Relaxed structures: Pb2O3

Films of Pb2O3 with (11-20) faces were cut to different thicknesses. Each has the bulk's composition, and bare surfaces. The in-plane lattice was held at the bulk's, and all atoms relaxed.

Pb2O3 (R-3), relaxed in PBEsol:
{"group": "R-3", "cell": {"a": 5.766, "c": 17.428}, "sites": [["O", "18f", 0.0123, 0.372, 0.9309], ["Pb", "6c", 0, 0, 0.1272], ["Pb", "6c", 0, 0, 0.3402]]}

Pb2O3 (R-3), relaxed in r2SCAN (doubtful: it relaxed to a cell whose proportions differ from the given one's by over 8%):
{"group": "R-3", "cell": {"a": 5.693, "c": 19.052}, "sites": [["O", "18f", 0.0042, 0.3578, 0.938], ["Pb", "6c", 0, 0, 0.1173], ["Pb", "6c", 0, 0, 0.3356]]}

The (11-20) surface of Pb2O3 (R-3), 5.8 Å film, relaxed in PBEsol:
20
Lattice="8.8357 0.0005 0 -1.3115 6.5656 0 0 0 18.0983" pbc="T T F"
O 2.349 2.666 6.647
O 7.962 1.115 6.884
Pb 4.576 1.872 7.004
O 4.062 6.111 7.074
Pb 1.07 1.348 7.652
Pb 2.358 4.847 7.802
Pb 6.026 5.853 7.792
O 5.574 3.74 8.179
O -0.632 5.799 8.231
O 3.117 0.887 8.594
O 0.645 2.396 9.504
O 3.083 4.05 9.868
O 5.713 6.109 9.919
Pb 5.26 3.996 10.306
Pb 0.092 5.002 10.297
Pb 2.692 1.935 10.446
O 7.225 3.739 11.024
Pb 8.022 1.412 11.095
O 4.636 2.168 11.214
O 1.413 0.617 11.451

The (11-20) surface of Pb2O3 (R-3), 5.8 Å film, relaxed in r2SCAN:
20
Lattice="9.1291 -0.4626 0 -1.6992 6.9465 0 0 0 18.0983" pbc="T T F"
O 2.425 2.716 6.749
O 8.322 0.674 6.836
Pb 4.559 1.808 7.095
O 3.939 6.065 7.164
Pb 1.102 1.318 7.639
Pb 5.898 5.828 7.786
Pb 2.264 4.827 7.87
O 5.501 3.66 8.172
O -1.08 6.18 8.246
O 3.092 0.858 8.632
O 0.623 2.384 9.467
O 3.095 4.008 9.853
O 5.644 6.066 9.926
Pb -0.249 5.361 10.228
Pb 5.247 3.898 10.312
Pb 2.613 1.924 10.46
O 7.206 3.661 10.934
Pb 8.285 0.971 11.003
O 1.29 0.526 11.349
O 4.522 2.106 11.263

The (11-20) surface of Pb2O3 (R-3), 8.6 Å film, relaxed in PBEsol:
30
Lattice="8.8357 0.0005 0 -1.3115 6.5656 0 0 0 20.9811" pbc="T T F"
O 8.286 0.841 6.732
O 2.686 2.316 6.728
O 4.23 5.7 6.82
Pb 2.427 4.523 7.414
Pb 4.837 1.554 7.469
Pb 6.191 5.637 7.639
Pb 1.299 1.042 7.736
O -0.49 5.549 8.298
O 5.783 3.721 8.606
O 3.242 0.737 8.882
O 5.365 6.488 9.439
O 0.693 2.041 9.538
O 2.907 4.017 9.614
Pb 4.866 4.573 10.403
Pb 0.176 4.793 10.403
Pb 7.349 1.773 10.579
Pb 2.659 1.993 10.578
O 4.617 2.549 11.367
O 6.832 4.525 11.443
O 2.159 0.078 11.542
O 4.282 5.829 12.099
O 1.742 2.845 12.375
O 8.014 1.017 12.683
Pb 6.225 5.525 13.245
Pb 1.333 0.929 13.342
Pb 2.688 5.013 13.512
Pb 5.098 2.043 13.567
O 3.295 0.866 14.161
O -0.762 5.725 14.249
O 4.838 4.25 14.253

The (11-20) surface of Pb2O3 (R-3), 11.5 Å film, relaxed in PBEsol:
40
Lattice="8.8357 0.0005 0 -1.3115 6.5656 0 0 0 23.8639" pbc="T T F"
O 2.7 2.244 6.726
O 8.19 0.841 6.809
O 4.201 5.683 6.869
Pb 2.416 4.466 7.445
Pb 4.825 1.456 7.519
Pb 1.27 1.006 7.694
Pb 6.16 5.601 7.709
O -0.514 5.529 8.276
O 5.847 3.688 8.667
O 3.186 0.619 8.886
O 0.722 2.067 9.474
O 5.338 6.424 9.538
O 2.988 3.994 9.602
Pb 0.237 4.911 10.416
Pb 7.385 1.793 10.475
Pb 2.673 1.999 10.523
Pb 4.939 4.477 10.503
O 4.694 2.375 11.255
O 6.964 4.523 11.472
O 2.118 0.244 11.692
O 1.644 3.039 12.172
O 4.323 5.326 12.391
O 7.904 0.908 12.609
Pb 1.089 1.284 13.341
Pb 5.213 1.49 13.389
Pb 2.214 4.938 13.448
Pb 6.348 5.373 13.361
O 5.948 3.425 14.326
O -0.537 5.855 14.262
O 3.04 1.216 14.39
O 0.576 2.664 14.978
O 5.44 6.161 15.196
O 2.964 4.32 15.588
Pb 2.492 2.277 16.17
Pb 5.127 4.248 16.155
Pb 7.773 1.828 16.345
Pb 0.035 5.383 16.419
O 7.085 4.166 16.995
O 1.062 1.039 17.138
O 4.407 2.443 17.055
